Relaxed structures: CoNiGeSi

Films of CoNiGeSi with (010) faces were cut to different thicknesses. Each has the bulk's composition, and bare surfaces. Indices refer to the conventional cell of the ordered crystal (Pmc21). The in-plane lattice was held at the bulk's, and all atoms relaxed.

CoNiGeSi (Pmc21), relaxed in LDA (VASP):
{"group": "Pmc2_1", "cell": {"a": 3.219, "b": 5.742, "c": 5.192}, "sites": [["Co", "2b", 0.5, 0.4415, 0.4945], ["Ge", "2a", 0, 0.3326, 0.188], ["Ni", "2a", 0, 0.0553, 0.5066], ["Si", "2b", 0.5, 0.1788, 0.811]]}

The (010) surface of CoNiGeSi (Pmc21), 5.7 Å film, relaxed in LDA (VASP):
8
Lattice="5.1925 0 0 0 3.2189 0 0 0 18.1033" pbc="T T F"
Ni 2.813 0 6.777
Si 4.185 1.609 7.278
Ge 0.898 0 8.017
Co 2.489 1.609 8.725
Co 5.085 1.609 9.378
Ge 3.494 0 10.086
Si 1.589 1.609 10.826
Ni 0.216 0 11.326

The (010) surface of CoNiGeSi (Pmc21), 11.5 Å film, relaxed in LDA (VASP):
16
Lattice="5.1925 0 0 0 3.2189 0 0 0 23.8425" pbc="T T F"
Ni 2.846 0 6.766
Si 4.218 1.609 7.278
Ge 0.948 0 8.046
Co 2.522 1.609 8.728
Co 5.127 1.609 9.388
Ge 3.529 0 10.025
Si 1.58 1.609 10.9
Ni 0.001 0 11.596
Ni 2.597 0 12.246
Si 4.177 1.609 12.942
Ge 0.933 0 13.817
Co 2.531 1.609 14.455
Co 5.118 1.609 15.114
Ge 3.544 0 15.797
Si 1.621 1.609 16.565
Ni 0.25 0 17.077

The (010) surface of CoNiGeSi (Pmc21), 17.2 Å film, relaxed in LDA (VASP):
24
Lattice="5.1925 0 0 0 3.2189 0 0 0 29.5818" pbc="T T F"
Ni 2.86 0 6.766
Si 4.232 1.609 7.279
Ge 0.961 0 8.049
Co 2.535 1.609 8.725
Co 5.137 1.609 9.388
Ge 3.538 0 10.031
Si 1.59 1.609 10.902
Ni 0.013 0 11.599
Ni 2.604 0 12.242
Si 4.189 1.609 12.948
Ge 0.951 0 13.835
Co 2.543 1.609 14.454
Co 5.139 1.609 15.128
Ge 3.547 0 15.747
Si 1.593 1.609 16.634
Ni 0.008 0 17.34
Ni 2.609 0 17.983
Si 4.186 1.609 18.68
Ge 0.942 0 19.551
Co 2.541 1.609 20.193
Co 5.132 1.609 20.856
Ge 3.558 0 21.532
Si 1.636 1.609 22.303
Ni 0.264 0 22.816
